Ba3Ti2MnO9 (P63/mmc)

The starting structure is that of BaTiO3 (C2221), with the Ti on one of its sites replaced by Mn.

Method
VASP relaxed the atoms and the lattice in PBE+U, with PBE PAW potentials (O, Ti_pv, Mn_pv, Ba_sv_GW), a 520 eV cutoff, Gaussian smearing of 0.05 eV, U = 3.9 eV on Mn d and 5×5×2 k-points along the computed cell's own vectors. r2SCAN was run once at that geometry, with no U, from the same starting spins. The spins are collinear and spin–orbit coupling is left out, so no moment has an orbital part. An atom's moment is the part within a sphere round it, so the atoms' moments needn't add up to the cell's. In a test, such moments on V to Ni lay typically 0.2 to 0.4 μB from measured ordered moments. In a test, a search of spin orders like the one below ended with antiparallel spins for three in four known antiferromagnets, and with parallel ones for seven in eight ferromagnets.

Computing times, on virtual CPUs of a shared Intel Xeon server
Method | k-points | Work | Runs | Total CPU time
PBE+U (VASP) | 5×5×2 | 1 cell of 30 atoms, relaxed | 3 | 3.3 h
r2SCAN (VASP) | 5×5×2 | 1 cell of 30 atoms, fixed geometry | 1 | 2.2 h
A total includes any relaxation, mostly from another method's geometry, and further runs for band edges, spin states, other properties or references, whose cells and meshes can differ.

The PBE+U formation energy is against the pure elements, each relaxed by the same method but with no U on Mn. It includes the fitted corrections of Wang et al. (2021) that the Materials Project uses: −0.687 eV for each O and −1.668 eV for each Mn. In a test on known compounds, such values lay typically 0.05 eV per atom from measured enthalpies, and over 0.18 in one case of ten. It doesn't show whether the crystal is stable against other compounds.

Results
Property | Method and value
Net spin moment of the 30-atom cell | PBE+U gives 6.00 μB, r2SCAN gives 6.00 μB
Formation energy | PBE+U gives −3.162 eV/atom
Volume | PBE+U gives 13.23 Å³ per atom

In PBE+U the state given has parallel spins, and a gap at the computed k-points. Its spins started with sizes of 0.6 μB on Ti and 5 μB on Mn. The crystal was first relaxed from a start with parallel spins, and one other pattern of signs was then tried at that geometry. The first state is the one given. The other had antiparallel spins that cancel, and lay within 1 meV per atom of Mn of it, above or below. So small a difference leaves the true order open. The relaxation kept the symmetry of the atoms and their starting spins. Any distortions of under 0.02 Å were then averaged out. The crystal started in the space group C2221 and ended in P63/mmc.

Structure
The crystal is hexagonal, P63/mmc (No. 194), with a = 5.734 Å, c = 13.945 Å. These and the sites are of the conventional cell, and the computed one has 30 atoms.

Element | Site | Position | Spin moment in PBE+U (μB) | Spin moment in r2SCAN (μB)
O | 12k | 0.3277, 0.1638, 0.0796 | −0.03 | 0.01
O | 6h | 0.5177, 0.0353, 1/4 | −0.02 | −0.01
Ti | 4f | 2/3, 1/3, 0.1528 | 0.00 | 0.01
Mn | 2a | 0, 0, 0 | 3.14 | 2.87
Ba | 4f | 1/3, 2/3, 0.0948 | 0.00 | 0.00
Ba | 2b | 0, 0, 1/4 | 0.00 | 0.00